Trigonal MgIn2PbCl6 from first principles

MgIn2PbCl6 was modelled from CaIn2PbCl6 (R3) by replacing Ca by Sr, then replacing Sr by Mg.

Method
Our DFT code relaxed the cell in PBEsol, with our DFT code's soft PAW datasets, plane waves to 420 eV, Gaussian smearing of 0.02 eV. A copy was also relaxed with the hybrid HSE06 (our DFT code) and the machine-learned potential PET-MAD-S 1.6.

Computing times, on virtual CPUs of a shared AMD EPYC server
Method | k-points | One run
PBEsol (our DFT code) | 4×4×4 | 27 s on 1 CPU
r2SCAN (our DFT code) | 4×4×4 | 24 s on 1 CPU
TASK (GPAW) | 4×4×4 | not given
DD-RSH-CAM (our DFT code) | 2×2×2 | 49 s on 1 CPU
HSE06 (our DFT code) | 2×2×2 | 38 s on 1 CPU
PET-MAD-S 1.6 | n/a | under 1 s on 1 CPU
One run is the wall time to compute the 10-atom cell from scratch, at fixed geometry with those k-points, plus any analysis of its bands, orbitals and charges, which differs between methods. One run of DD-RSH-CAM (our DFT code) leaves out the run for its permittivity. Semilocal runs correct the energies, forces and stresses of HSE06 (our DFT code) for a coarse k-mesh, and a single run's time leaves them out.

Spin-orbit coupling is left out of the properties listed below, though the crystal holds Pb. The HSE06 k-mesh is coarse, which can put its gap about 0.05 eV off.

Structure
The crystal is trigonal (R3). Its primitive cell in extended XYZ format, in Å:
10
Lattice="3.6922 2.1317 6.0017 -3.6922 2.1317 6.0017 0 -4.2633 6.0017" pbc="T T T"
Cl 0.564 -2.218 7.295
Cl -2.203 0.621 7.295
Cl 1.639 1.597 7.295
Cl -0.612 2.372 10.438
Cl 2.361 -0.656 10.438
Cl -1.748 -1.716 10.438
Mg 0 0 18.001
In 0 0 14.029
In 0 0 5.032
Pb 0 0 9.03

Mg has 6 Cl at 2.49 to 2.53 Å; In has 6 Cl at 3.12 to 3.22 Å; Pb has 6 Cl at 2.83 to 2.87 Å.

Stability
At 0 K, PBEsol finds no imaginary vibration at the zone centre, though r2SCAN in our DFT code finds it unstable against strain.

Properties
Property | PBEsol | HSE06 | PET-MAD-S 1.6
Band gap (eV) | 3.12 | 4.24 | n/a
Formation energy (eV/atom) | −1.223 | −1.295 | −1.423
Volume per atom (Å³) | 28.34 | 29.78 | 29.22
Mean static permittivity | 20.3 | n/a | n/a
Bulk modulus (GPa) | 24 | 21 | n/a

In PBEsol the gap is nearly direct; the valence edge is mainly Cl p and In s.